Computed properties of W2Re (Cmmm)

W2Re was built from W2Mo (Cmmm; itself made from W by substitution) by replacing Mo by Re.

How was it computed?
The geometry is from r2SCAN (500 eV cutoff) under symmetry constraints. Values from the hybrid HSE06, PBEsol and the machine-learned potential MACE-MPA-0 follow a separate relaxation.

Computing times, on virtual CPUs of a shared Intel Xeon server
Method | k-points | One run
r2SCAN | 9×9×12 | 1.9 min on 1 CPU
PBEsol | 9×9×12 | 64 s on 1 CPU
r2SCAN (second run) | 9×9×12 | 91 s on 1 CPU
HSE06 | 7×7×10 | 44 s on 6 CPUs
MACE-MPA-0 | n/a | under 1 s on 1 CPU
One run is the wall time to compute the 6-atom cell from scratch, at fixed geometry with those k-points, plus any analysis of its bands, orbitals and charges, which differs between methods.

HSE06 tends to make a metal's bands too wide and its moments too large, so a GGA is often nearer to measurement. The density of states is a broadened average over interpolated bands, and can be 20% or more from the value at the Fermi level itself.

What does the calculation predict?
Formation energy (eV/atom): r2SCAN gives 0.038, HSE06 gives 0.029, PBEsol gives 0.062, MACE-MPA-0 gives 0.055
Volume per atom (Å³): r2SCAN gives 15.52, HSE06 gives 15.40, PBEsol gives 15.33, MACE-MPA-0 gives 15.61
Bulk modulus (GPa): PBEsol gives 345, MACE-MPA-0 gives 352
Density of states at E_F (states/eV per atom): r2SCAN gives 0.68, HSE06 gives 0.55, PBEsol gives 0.72
Shear modulus (GPa): PBEsol gives 154, MACE-MPA-0 gives 129
Debye temperature from elasticity (K): PBEsol gives 371, MACE-MPA-0 gives 343

It has no band gap in r2SCAN, and the states at the Fermi level are mainly W d and Re d. It has none in HSE06 either.

What is known of its stability?
At 0 K, r2SCAN finds no imaginary vibration at the zone centre. In r2SCAN it is unstable against its elements.

Where are the atoms?
The crystal is orthorhombic (Cmmm). Its primitive cell in POSCAR format:
W2Re
1.0
2.2208 -6.6685 0
2.2208 6.6685 0
0 0 3.144
Re W
2 4
Direct
0.832 0.1679 0
0.1679 0.832 0
0.334 0.666 0.5
0.5 0.5 0
0.666 0.334 0.5
0 0 0.5